Computed properties of Y2Sc5GaN8 (P4/mmm)

Y2Sc5GaN8 was modelled from Y2Sc5InN8 (P4/mmm; itself made from YSc3N4 by substitution) by replacing In by Ga.

How was it computed?
PBEsol: plane-wave DFT (our DFT code), gave the structure
B3LYP: hybrid DFT (VASP), at the PBEsol geometry
PET-MAD-S 1.6: machine-learned potential, relaxed for itself

Computing times, on virtual CPUs of a shared Intel Xeon (Granite Rapids) server
Method | k-points | One run
PBEsol (our DFT code) | 6×6×3 | 59 s on 1 CPU
r2SCAN (our DFT code) | 6×6×3 | 50 s on 1 CPU
B3LYP (VASP) | 3×3×2 | not given
PET-MAD-S 1.6 | n/a | under 1 s on 1 CPU
One run is the wall time to compute the 16-atom cell from scratch, at fixed geometry with those k-points, plus any analysis of its bands, orbitals and charges, which differs between methods.

Where are the atoms?
The crystal is tetragonal (P4/mmm). Its primitive cell in extended XYZ format, in Å:
16
Lattice="4.5883 0 0 0 4.5883 0 0 0 8.9964" pbc="T T T"
N 2.294 0 0
N 0 0 2.311
N 0 2.294 0
N 0 0 6.685
N 0 2.294 4.498
N 2.294 2.294 6.866
N 2.294 0 4.498
N 2.294 2.294 2.13
Sc 2.294 0 2.219
Sc 0 0 4.498
Sc 0 2.294 2.219
Sc 0 2.294 6.777
Sc 2.294 0 6.777
Y 0 0 0
Y 2.294 2.294 4.498
Ga 2.294 2.294 0

Y has 6 N at 2.29 to 2.37 Å; Sc has 6 N at 2.19 to 2.30 Å; Ga has 6 N at 2.13 to 2.29 Å.

What is known of its stability?
At 0 K, PBEsol finds it unstable, with imaginary vibration at the zone centre (down to 143i cm⁻¹).

What does the calculation predict?
Method | Band gap (eV) | Formation energy (eV/atom) | Volume per atom (Å³) | Bulk modulus (GPa)
PBEsol | 0.08 | −1.681 | 11.84 | 196
B3LYP | 1.62 | n/a | n/a | n/a
PET-MAD-S 1.6 | n/a | −1.831 | 12.04 | 179

The PBEsol gap is so narrow that the bands may be crossed or inverted. PBE in the program GPAW has no result, as it didn't converge within the allowed steps.